Relaxed structures: Sn2SiGeO8

In Sn2SiGeO8, every Sn atom was replaced by Ti, Zr or Hf. Each began in the structure of Sn2SiGeO8, and the atoms and the lattice relaxed within its symmetry.

Sn2SiGeO8 (Pmma), relaxed in HSE06 (VASP):
{"group": "Pmma", "cell": {"a": 6.332, "b": 2.988, "c": 12.961}, "sites": [["Ge", "2f", 0.25, 0.5, 0.8748], ["O", "2e", 0.25, 0, 0.2886], ["O", "2e", 0.25, 0, 0.4635], ["O", "2e", 0.25, 0, 0.7813], ["O", "2e", 0.25, 0, 0.9673], ["O", "4j", 0.0311, 0.5, 0.6235], ["O", "4j", 0.041, 0.5, 0.1266], ["Si", "2f", 0.25, 0.5, 0.3757], ["Sn", "2e", 0.25, 0, 0.1282], ["Sn", "2e", 0.25, 0, 0.6223]]}

Sn2SiGeO8 (Pmma), relaxed in PBEsol (GPAW):
{"group": "Pmma", "cell": {"a": 6.368, "b": 3.006, "c": 13.002}, "sites": [["Ge", "2f", 0.25, 0.5, 0.8748], ["O", "2e", 0.25, 0, 0.2884], ["O", "2e", 0.25, 0, 0.4636], ["O", "2e", 0.25, 0, 0.7812], ["O", "2e", 0.25, 0, 0.9676], ["O", "4j", 0.0323, 0.5, 0.6235], ["O", "4j", 0.0424, 0.5, 0.1266], ["Si", "2f", 0.25, 0.5, 0.3756], ["Sn", "2e", 0.25, 0, 0.1283], ["Sn", "2e", 0.25, 0, 0.6223]]}

Sn2SiGeO8 (Pmma), relaxed in r2SCAN (VASP):
{"group": "Pmma", "cell": {"a": 6.345, "b": 3.001, "c": 12.983}, "sites": [["Ge", "2f", 0.25, 0.5, 0.8748], ["O", "2e", 0.25, 0, 0.2885], ["O", "2e", 0.25, 0, 0.4636], ["O", "2e", 0.25, 0, 0.7812], ["O", "2e", 0.25, 0, 0.9675], ["O", "4j", 0.0306, 0.5, 0.6235], ["O", "4j", 0.0408, 0.5, 0.1267], ["Si", "2f", 0.25, 0.5, 0.3757], ["Sn", "2e", 0.25, 0, 0.1283], ["Sn", "2e", 0.25, 0, 0.6223]]}

Ti2SiGeO8 (Pmma), relaxed in PBEsol (GPAW):
{"group": "Pmma", "cell": {"a": 6.332, "b": 2.846, "c": 12.755}, "sites": [["Ge", "2f", 0.25, 0.5, 0.8748], ["O", "2e", 0.25, 0, 0.2856], ["O", "2e", 0.25, 0, 0.4664], ["O", "2e", 0.25, 0, 0.7772], ["O", "2e", 0.25, 0, 0.9718], ["O", "4j", 0.0412, 0.5, 0.6227], ["O", "4j", 0.0498, 0.5, 0.1276], ["Si", "2f", 0.25, 0.5, 0.376], ["Ti", "2e", 0.25, 0, 0.1289], ["Ti", "2e", 0.25, 0, 0.6221]]}

Ti2SiGeO8 (Pmma), relaxed in r2SCAN (VASP):
{"group": "Pmma", "cell": {"a": 6.305, "b": 2.848, "c": 12.726}, "sites": [["Ge", "2f", 0.25, 0.5, 0.8747], ["O", "2e", 0.25, 0, 0.286], ["O", "2e", 0.25, 0, 0.466], ["O", "2e", 0.25, 0, 0.7777], ["O", "2e", 0.25, 0, 0.9712], ["O", "4j", 0.0399, 0.5, 0.6228], ["O", "4j", 0.0487, 0.5, 0.1275], ["Si", "2f", 0.25, 0.5, 0.376], ["Ti", "2e", 0.25, 0, 0.1289], ["Ti", "2e", 0.25, 0, 0.6221]]}

Zr2SiGeO8 (Pmma), unstable to distortion according to a learned potential, relaxed in HSE06 (VASP):
{"group": "Pmma", "cell": {"a": 6.416, "b": 3.012, "c": 13.209}, "sites": [["Ge", "2f", 0.25, 0.5, 0.8752], ["O", "2e", 0.25, 0, 0.2887], ["O", "2e", 0.25, 0, 0.4635], ["O", "2e", 0.25, 0, 0.7819], ["O", "2e", 0.25, 0, 0.9671], ["O", "4j", 0.0276, 0.5, 0.6235], ["O", "4j", 0.0376, 0.5, 0.1265], ["Si", "2f", 0.25, 0.5, 0.3757], ["Zr", "2e", 0.25, 0, 0.1284], ["Zr", "2e", 0.25, 0, 0.6225]]}

Zr2SiGeO8 (Pmma), unstable to distortion according to a learned potential, relaxed in PBEsol (GPAW):
{"group": "Pmma", "cell": {"a": 6.457, "b": 3.007, "c": 13.232}, "sites": [["Ge", "2f", 0.25, 0.5, 0.8752], ["O", "2e", 0.25, 0, 0.2882], ["O", "2e", 0.25, 0, 0.464], ["O", "2e", 0.25, 0, 0.7812], ["O", "2e", 0.25, 0, 0.9679], ["O", "4j", 0.0295, 0.5, 0.6234], ["O", "4j", 0.0395, 0.5, 0.1266], ["Si", "2f", 0.25, 0.5, 0.3757], ["Zr", "2e", 0.25, 0, 0.1285], ["Zr", "2e", 0.25, 0, 0.6225]]}

Zr2SiGeO8 (Pmma), unstable to distortion according to a learned potential, relaxed in r2SCAN (VASP):
{"group": "Pmma", "cell": {"a": 6.441, "b": 3.018, "c": 13.245}, "sites": [["Ge", "2f", 0.25, 0.5, 0.8748], ["O", "2e", 0.25, 0, 0.2885], ["O", "2e", 0.25, 0, 0.4635], ["O", "2e", 0.25, 0, 0.7815], ["O", "2e", 0.25, 0, 0.9671], ["O", "4j", 0.0268, 0.5, 0.6235], ["O", "4j", 0.0372, 0.5, 0.1266], ["Si", "2f", 0.25, 0.5, 0.3754], ["Zr", "2e", 0.25, 0, 0.1282], ["Zr", "2e", 0.25, 0, 0.6223]]}

Hf2SiGeO8 (Pmma), relaxed in HSE06 (VASP) (doubtful: two programs disagree under PBEsol):
{"group": "Pmma", "cell": {"a": 6.383, "b": 2.993, "c": 13.111}, "sites": [["Ge", "2f", 0.25, 0.5, 0.8751], ["Hf", "2e", 0.25, 0, 0.1283], ["Hf", "2e", 0.25, 0, 0.6226], ["O", "2e", 0.25, 0, 0.288], ["O", "2e", 0.25, 0, 0.4639], ["O", "2e", 0.25, 0, 0.7813], ["O", "2e", 0.25, 0, 0.9679], ["O", "4j", 0.0297, 0.5, 0.6235], ["O", "4j", 0.0391, 0.5, 0.1266], ["Si", "2f", 0.25, 0.5, 0.3757]]}

Hf2SiGeO8 (Pmma), relaxed in PBEsol (GPAW) (doubtful: two programs disagree under PBEsol):
{"group": "Pmma", "cell": {"a": 6.45, "b": 3.004, "c": 13.188}, "sites": [["Ge", "2f", 0.25, 0.5, 0.8752], ["Hf", "2e", 0.25, 0, 0.1283], ["Hf", "2e", 0.25, 0, 0.6226], ["O", "2e", 0.25, 0, 0.2879], ["O", "2e", 0.25, 0, 0.464], ["O", "2e", 0.25, 0, 0.7811], ["O", "2e", 0.25, 0, 0.9682], ["O", "4j", 0.0299, 0.5, 0.6235], ["O", "4j", 0.0392, 0.5, 0.1266], ["Si", "2f", 0.25, 0.5, 0.3756]]}

Hf2SiGeO8 (Pmma), relaxed in r2SCAN (VASP) (doubtful: two programs disagree under PBEsol):
{"group": "Pmma", "cell": {"a": 6.397, "b": 2.997, "c": 13.129}, "sites": [["Ge", "2f", 0.25, 0.5, 0.8749], ["Hf", "2e", 0.25, 0, 0.1282], ["Hf", "2e", 0.25, 0, 0.6224], ["O", "2e", 0.25, 0, 0.2877], ["O", "2e", 0.25, 0, 0.464], ["O", "2e", 0.25, 0, 0.7808], ["O", "2e", 0.25, 0, 0.9681], ["O", "4j", 0.0295, 0.5, 0.6234], ["O", "4j", 0.0391, 0.5, 0.1267], ["Si", "2f", 0.25, 0.5, 0.3755]]}

Ti2SiGeO8 (Pmma), held on the lattice of Sn2SiGeO8, relaxed in HSE06 (VASP):
{"group": "Pmma", "cell": {"a": 6.331, "b": 2.988, "c": 12.961}, "sites": [["Ge", "2f", 0.25, 0.5, 0.8747], ["O", "2e", 0.25, 0, 0.2864], ["O", "2e", 0.25, 0, 0.466], ["O", "2e", 0.25, 0, 0.7783], ["O", "2e", 0.25, 0, 0.9694], ["O", "4j", 0.043, 0.5, 0.6229], ["O", "4j", 0.0528, 0.5, 0.1275], ["Si", "2f", 0.25, 0.5, 0.3763], ["Ti", "2e", 0.25, 0, 0.1292], ["Ti", "2e", 0.25, 0, 0.6224]]}

Ti2SiGeO8 (Pmma), held on the lattice of Sn2SiGeO8, relaxed in PBEsol (GPAW):
{"group": "Pmma", "cell": {"a": 6.368, "b": 3.006, "c": 13.002}, "sites": [["Ge", "2f", 0.25, 0.5, 0.8747], ["O", "2e", 0.25, 0, 0.286], ["O", "2e", 0.25, 0, 0.4665], ["O", "2e", 0.25, 0, 0.7779], ["O", "2e", 0.25, 0, 0.9703], ["O", "4j", 0.0432, 0.5, 0.6229], ["O", "4j", 0.0532, 0.5, 0.1275], ["Si", "2f", 0.25, 0.5, 0.3761], ["Ti", "2e", 0.25, 0, 0.129], ["Ti", "2e", 0.25, 0, 0.6223]]}

Ti2SiGeO8 (Pmma), held on the lattice of Sn2SiGeO8, relaxed in r2SCAN (VASP):
{"group": "Pmma", "cell": {"a": 6.345, "b": 3.001, "c": 12.983}, "sites": [["Ge", "2f", 0.25, 0.5, 0.8745], ["O", "2e", 0.25, 0, 0.2863], ["O", "2e", 0.25, 0, 0.4661], ["O", "2e", 0.25, 0, 0.7781], ["O", "2e", 0.25, 0, 0.9697], ["O", "4j", 0.0414, 0.5, 0.6228], ["O", "4j", 0.0518, 0.5, 0.1275], ["Si", "2f", 0.25, 0.5, 0.376], ["Ti", "2e", 0.25, 0, 0.1288], ["Ti", "2e", 0.25, 0, 0.6221]]}
